Computed properties of Cu5Ge (C2/m)

The starting structure is a calculated one from the Alexandria database (agm002268345).

The geometry is from r2SCAN (500 eV cutoff) under symmetry constraints. Values from the hybrid HSE06, PBEsol and the machine-learned potential PET-OMat-S follow a separate relaxation.

Computing times, on virtual CPUs of a shared AMD EPYC server
Method | k-points | One run
r2SCAN | 11×11×7 | 86 s on 1 CPU
PBEsol | 11×11×7 | 51 s on 1 CPU
r2SCAN+SOC | 11×11×7 | 2.4 min on 2 CPUs
HISS | 9×9×6 | 48 s on 6 CPUs
HSE06 | 9×9×6 | 42 s on 6 CPUs
PET-OMat-S | n/a | under 1 s on 1 CPU
One run is the wall time to compute the 6-atom cell from scratch, at fixed geometry with those k-points, plus any analysis of its bands, orbitals and charges, which differs between methods.

HSE06 tends to make a metal's bands too wide and its moments too large, so a GGA is often nearer to measurement. The density of states is a broadened average over interpolated bands, and can be 20% or more from the value at the Fermi level itself.

data_Cu5Ge
_symmetry_space_group_name_H-M 'C2/m'
_symmetry_Int_Tables_number 12
_cell_length_a 8.064
_cell_length_b 3.667
_cell_length_c 5.146
_cell_angle_alpha 90
_cell_angle_beta 108.47
_cell_angle_gamma 90
loop_
_atom_site_label
_atom_site_fract_x
_atom_site_fract_y
_atom_site_fract_z
Cu1 0 0 0
Cu2 0.6702 0 0.3289
Cu3 0.3363 0 0.1631
Ge1 0 0 0.5

At 0 K, r2SCAN finds no imaginary vibration at the zone centre.

Property | r2SCAN | HSE06 | PBEsol | PET-OMat-S
Formation energy (eV/atom) | 0.016 | −0.020 | −0.019 | 0.005
Volume per atom (Å³) | 12.03 | 12.47 | 11.89 | 12.45
Bulk modulus (GPa) | n/a | n/a | 156 | 119
Density of states at E_F (states/eV per atom) | 0.29 | 0.22 | 0.31 | n/a
Shear modulus (GPa) | n/a | n/a | 47 | 34
Debye temperature from elasticity (K) | n/a | n/a | 336 | 289
Highest phonon at Γ (cm⁻¹) | 234 | 221 | 238 | 218

It has no band gap in r2SCAN. It has none in HISS or HSE06 either.